Relaxed structures: PtSn2

In PtSn2, every Pt atom was replaced by Cu, Rh or Pd. Each began in the structure of PtSn2, and the atoms and the lattice relaxed within its symmetry.

PtSn2 (Fm-3m), relaxed in MS-B86bl (VASP):
{"group": "Fm-3m", "cell": {"a": 6.466}, "sites": [["Pt", "4a", 0, 0, 0], ["Sn", "8c", 0.25, 0.25, 0.25]]}

PtSn2 (Fm-3m), relaxed in HSEsol (VASP):
{"group": "Fm-3m", "cell": {"a": 6.41}, "sites": [["Pt", "4a", 0, 0, 0], ["Sn", "8c", 0.25, 0.25, 0.25]]}

CuSn2 (Fm-3m), relaxed in r2SCAN+rVV10 (VASP):
{"group": "Fm-3m", "cell": {"a": 6.401}, "sites": [["Cu", "4a", 0, 0, 0], ["Sn", "8c", 0.25, 0.25, 0.25]]}

CuSn2 (Fm-3m), relaxed in MS-B86bl (VASP):
{"group": "Fm-3m", "cell": {"a": 6.42}, "sites": [["Cu", "4a", 0, 0, 0], ["Sn", "8c", 0.25, 0.25, 0.25]]}

RhSn2 (Fm-3m), relaxed in r2SCAN+rVV10 (VASP):
{"group": "Fm-3m", "cell": {"a": 6.321}, "sites": [["Rh", "4a", 0, 0, 0], ["Sn", "8c", 0.25, 0.25, 0.25]]}

RhSn2 (Fm-3m), relaxed in MS-B86bl (VASP):
{"group": "Fm-3m", "cell": {"a": 6.34}, "sites": [["Rh", "4a", 0, 0, 0], ["Sn", "8c", 0.25, 0.25, 0.25]]}

PdSn2 (Fm-3m), relaxed in LDA (VASP):
{"group": "Fm-3m", "cell": {"a": 6.396}, "sites": [["Pd", "4a", 0, 0, 0], ["Sn", "8c", 0.25, 0.25, 0.25]]}

PdSn2 (Fm-3m), relaxed in MS-B86bl (VASP):
{"group": "Fm-3m", "cell": {"a": 6.467}, "sites": [["Pd", "4a", 0, 0, 0], ["Sn", "8c", 0.25, 0.25, 0.25]]}

PdSn2 (Fm-3m), relaxed in HSEsol (VASP):
{"group": "Fm-3m", "cell": {"a": 6.402}, "sites": [["Pd", "4a", 0, 0, 0], ["Sn", "8c", 0.25, 0.25, 0.25]]}

PdSn2 (Fm-3m), relaxed in HSE06 (VASP):
{"group": "Fm-3m", "cell": {"a": 6.465}, "sites": [["Pd", "4a", 0, 0, 0], ["Sn", "8c", 0.25, 0.25, 0.25]]}

RhSn2 (Fm-3m), held on the lattice of PtSn2, relaxed in r2SCAN (VASP):
{"group": "Fm-3m", "cell": {"a": 6.487}, "sites": [["Rh", "4a", 0, 0, 0], ["Sn", "8c", 0.25, 0.25, 0.25]]}

RhSn2 (Fm-3m), held on the lattice of PtSn2, relaxed in PBEsol (Quantum ESPRESSO):
{"group": "Fm-3m", "cell": {"a": 6.45}, "sites": [["Rh", "4a", 0, 0, 0], ["Sn", "8c", 0.25, 0.25, 0.25]]}

RhSn2 (Fm-3m), held on the lattice of PtSn2, relaxed in r2SCAN+rVV10 (VASP):
{"group": "Fm-3m", "cell": {"a": 6.455}, "sites": [["Rh", "4a", 0, 0, 0], ["Sn", "8c", 0.25, 0.25, 0.25]]}

RhSn2 (Fm-3m), held on the lattice of PtSn2, relaxed in MS-B86bl (VASP):
{"group": "Fm-3m", "cell": {"a": 6.466}, "sites": [["Rh", "4a", 0, 0, 0], ["Sn", "8c", 0.25, 0.25, 0.25]]}

RhSn2 (Fm-3m), held on the lattice of PtSn2, relaxed in HSE06 (VASP):
{"group": "Fm-3m", "cell": {"a": 6.466}, "sites": [["Rh", "4a", 0, 0, 0], ["Sn", "8c", 0.25, 0.25, 0.25]]}
